Relaxed structures: BaMg2As2

In BaMg2As2, a fraction x of the Ba atoms was replaced by Sr. Every composition used one cell of 10 atoms with 2 of these sites, and the atoms and the lattice relaxed.

BaMg2As2 (C2/m), relaxed in r2SCAN (VASP):
{"group": "C2/m", "cell": {"a": 7.759, "b": 4.481, "c": 7.755, "beta": 90.0}, "sites": [["As", "4i", 0.1667, 0.5, 0.2745], ["Ba", "2a", 0, 0, 0], ["Mg", "4i", 0.1667, 0.5, 0.6224]]}

BaMg2As2 (C2/m), relaxed in WC (SIESTA):
{"group": "C2/m", "cell": {"a": 7.779, "b": 4.493, "c": 7.662, "beta": 90.0}, "sites": [["As", "4i", 0.1667, 0.5, 0.2684], ["Ba", "2a", 0, 0, 0], ["Mg", "4i", 0.1667, 0.5, 0.6248]]}

BaSrMg4As4 (C2/m), relaxed in PBEsol (VASP):
{"group": "C2/m", "cell": {"a": 16.859, "b": 4.437, "c": 7.674, "beta": 117.06}, "sites": [["As", "4i", 0.1324, 0.5, 0.2956], ["As", "4i", 0.1325, 0, 0.8031], ["Ba", "2d", 0, 0.5, 0.5], ["Mg", "4i", 0.1863, 0, 0.5201], ["Mg", "4i", 0.1873, 0.5, 0.0201], ["Sr", "2a", 0, 0, 0]]}

BaSrMg4As4 (C2/m), relaxed in LDA (Quantum ESPRESSO):
{"group": "C2/m", "cell": {"a": 16.679, "b": 4.391, "c": 7.595, "beta": 117.07}, "sites": [["As", "4i", 0.1323, 0.5, 0.2949], ["As", "4i", 0.1325, 0, 0.8037], ["Ba", "2d", 0, 0.5, 0.5], ["Mg", "4i", 0.1861, 0, 0.5199], ["Mg", "4i", 0.1873, 0.5, 0.02], ["Sr", "2a", 0, 0, 0]]}

BaSrMg4As4 (C2/m), relaxed in WC (SIESTA):
{"group": "C2/m", "cell": {"a": 16.891, "b": 4.465, "c": 7.722, "beta": 117.19}, "sites": [["As", "4i", 0.1314, 0.5, 0.2944], ["As", "4i", 0.1316, 0, 0.8024], ["Ba", "2d", 0, 0.5, 0.5], ["Mg", "4i", 0.186, 0, 0.5197], ["Mg", "4i", 0.187, 0.5, 0.0198], ["Sr", "2a", 0, 0, 0]]}

SrMg2As2 (C2/m), relaxed in r2SCAN (VASP):
{"group": "C2/m", "cell": {"a": 7.638, "b": 4.411, "c": 7.42, "beta": 90.0}, "sites": [["As", "4i", 0.1667, 0.5, 0.2631], ["Mg", "4i", 0.1667, 0.5, 0.6281], ["Sr", "2a", 0, 0, 0]]}

SrMg2As2 (C2/m), relaxed in PBEsol (VASP):
{"group": "C2/m", "cell": {"a": 7.618, "b": 4.4, "c": 7.344, "beta": 90.0}, "sites": [["As", "4i", 0.1667, 0.5, 0.2592], ["Mg", "4i", 0.1667, 0.5, 0.6291], ["Sr", "2a", 0, 0, 0]]}
